Relaxed structures: MgGeSn4O6

Hydrostatic pressure was applied to MgGeSn4O6. The atoms and the lattice relaxed at each pressure.

MgGeSn4O6 (P4mm), unstable to distortion according to a learned potential, relaxed in rev-vdW-DF2 (VASP):
{"group": "P4mm", "cell": {"a": 3.843, "c": 13.746}, "sites": [["Ge", "1a", 0, 0, 0.7499], ["Mg", "1b", 0.5, 0.5, 0.9469], ["O", "2c", 0, 0.5, 0.3315], ["O", "2c", 0, 0.5, 0.6815], ["O", "2c", 0, 0.5, 0.9806], ["Sn", "1a", 0, 0, 0.0615], ["Sn", "1a", 0, 0, 0.4142], ["Sn", "1b", 0.5, 0.5, 0.2452], ["Sn", "1b", 0.5, 0.5, 0.5951]]}

MgGeSn4O6 (P4mm), at 1.5 GPa, relaxed in rev-vdW-DF2 (VASP):
{"group": "P4mm", "cell": {"a": 3.832, "c": 13.128}, "sites": [["Ge", "1a", 0, 0, 0.7572], ["Mg", "1b", 0.5, 0.5, 0.9401], ["O", "2c", 0, 0.5, 0.3317], ["O", "2c", 0, 0.5, 0.6861], ["O", "2c", 0, 0.5, 0.9757], ["Sn", "1a", 0, 0, 0.0602], ["Sn", "1a", 0, 0, 0.418], ["Sn", "1b", 0.5, 0.5, 0.2417], ["Sn", "1b", 0.5, 0.5, 0.5958]]}

MgGeSn4O6 (P4mm), at 3 GPa, relaxed in rev-vdW-DF2 (VASP):
{"group": "P4mm", "cell": {"a": 3.82, "c": 12.77}, "sites": [["Ge", "1a", 0, 0, 0.7611], ["Mg", "1b", 0.5, 0.5, 0.9367], ["O", "2c", 0, 0.5, 0.3316], ["O", "2c", 0, 0.5, 0.6882], ["O", "2c", 0, 0.5, 0.9737], ["Sn", "1a", 0, 0, 0.0605], ["Sn", "1a", 0, 0, 0.42], ["Sn", "1b", 0.5, 0.5, 0.2392], ["Sn", "1b", 0.5, 0.5, 0.5954]]}

MgGeSn4O6 (P4mm), at 4.5 GPa, relaxed in rev-vdW-DF2 (VASP):
{"group": "P4mm", "cell": {"a": 3.808, "c": 12.489}, "sites": [["Ge", "1a", 0, 0, 0.7638], ["Mg", "1b", 0.5, 0.5, 0.934], ["O", "2c", 0, 0.5, 0.3317], ["O", "2c", 0, 0.5, 0.6895], ["O", "2c", 0, 0.5, 0.9724], ["Sn", "1a", 0, 0, 0.0611], ["Sn", "1a", 0, 0, 0.4219], ["Sn", "1b", 0.5, 0.5, 0.2374], ["Sn", "1b", 0.5, 0.5, 0.5946]]}

MgGeSn4O6 (P4mm), at 6 GPa, relaxed in rev-vdW-DF2 (VASP):
{"group": "P4mm", "cell": {"a": 3.797, "c": 12.266}, "sites": [["Ge", "1a", 0, 0, 0.766], ["Mg", "1b", 0.5, 0.5, 0.9317], ["O", "2c", 0, 0.5, 0.3318], ["O", "2c", 0, 0.5, 0.6905], ["O", "2c", 0, 0.5, 0.9714], ["Sn", "1a", 0, 0, 0.0616], ["Sn", "1a", 0, 0, 0.4234], ["Sn", "1b", 0.5, 0.5, 0.2359], ["Sn", "1b", 0.5, 0.5, 0.594]]}
